W6IrRh (Pm-3)

W6IrRh was derived from Mo3Ir (Pm-3n) by making a 1 + 1 superlattice of Ir and Rh (001) planes, then replacing Mo by W.

How was it computed?
The geometry is from r2SCAN (our DFT code, 500 eV cutoff) under symmetry constraints. Values from the hybrid HSE06 (our DFT code), PBEsol (our DFT code) and the hybrid HISS+SOC (our DFT code) follow a separate relaxation.

Computing times, on virtual CPUs of a shared AMD EPYC server
Method | k-points | One run
r2SCAN (our DFT code) | 8×8×8 | 48 s on 1 CPU
r2SCAN (VASP) | 8×8×8 | not given
PBEsol (our DFT code) | 8×8×8 | 32 s on 1 CPU
MGGAC (VASP) | 8×8×8 | not given
r2SCAN+SOC (our DFT code) | 8×8×8 | 1.7 min on 1 CPU
HSE06 (our DFT code) | 7×7×7 | 47 s on 8 CPUs
HISS+SOC (our DFT code) | 7×7×7 | 4.4 min on 16 CPUs
One run is the wall time to compute the 8-atom cell from scratch, at fixed geometry with those k-points, plus any analysis of its bands, orbitals and charges, which differs between methods.

HSE06 tends to make a metal's bands too wide and its moments too large, so a GGA is often nearer to measurement. HISS+SOC tends to make a metal's bands too wide and its moments too large, so a GGA is often nearer to measurement. HISS is a doubly range-separated hybrid on PBE, with exact exchange only at middle range. The density of states is a broadened average over interpolated bands, and can be 20% or more from the value at the Fermi level itself.

Where are the atoms?
The crystal is cubic (Pm-3). Its primitive cell in fractional coordinates:
a, b, c = 4.984, 4.984, 4.984 Å; α, β, γ = 90°, 90°, 90°
W 0.7498 0 0.5
W 0.2502 0 0.5
W 0.5 0.2502 0
W 0.5 0.7498 0
W 0 0.5 0.7498
W 0 0.5 0.2502
Rh 0 0 0
Ir 0.5 0.5 0.5

What does the calculation predict?
Property | r2SCAN | HSE06 | PBEsol | HISS+SOC
Formation energy (eV/atom) | 0.038 | 0.060 | 0.011 | n/a
Volume per atom (Å³) | 15.48 | 15.36 | 15.29 | 15.29
Bulk modulus (GPa) | n/a | 335 | 327 | n/a
Density of states at E_F (states/eV per atom) | 0.95 | 0.77 | 1.00 | 0.64
Shear modulus (GPa) | n/a | n/a | 135 | n/a
Debye temperature from elasticity (K) | n/a | n/a | 358 | n/a

It has no band gap in r2SCAN, and the states at the Fermi level are mainly W d. It has none in HSE06 or HISS+SOC either.

What is known of its stability?
At 0 K, PBEsol finds no imaginary vibration at the zone centre, though the machine-learned potential MACE-MPA-0 finds it unstable, with imaginary vibration at the zone centre (down to 40i cm⁻¹). In r2SCAN it is unstable against its elements.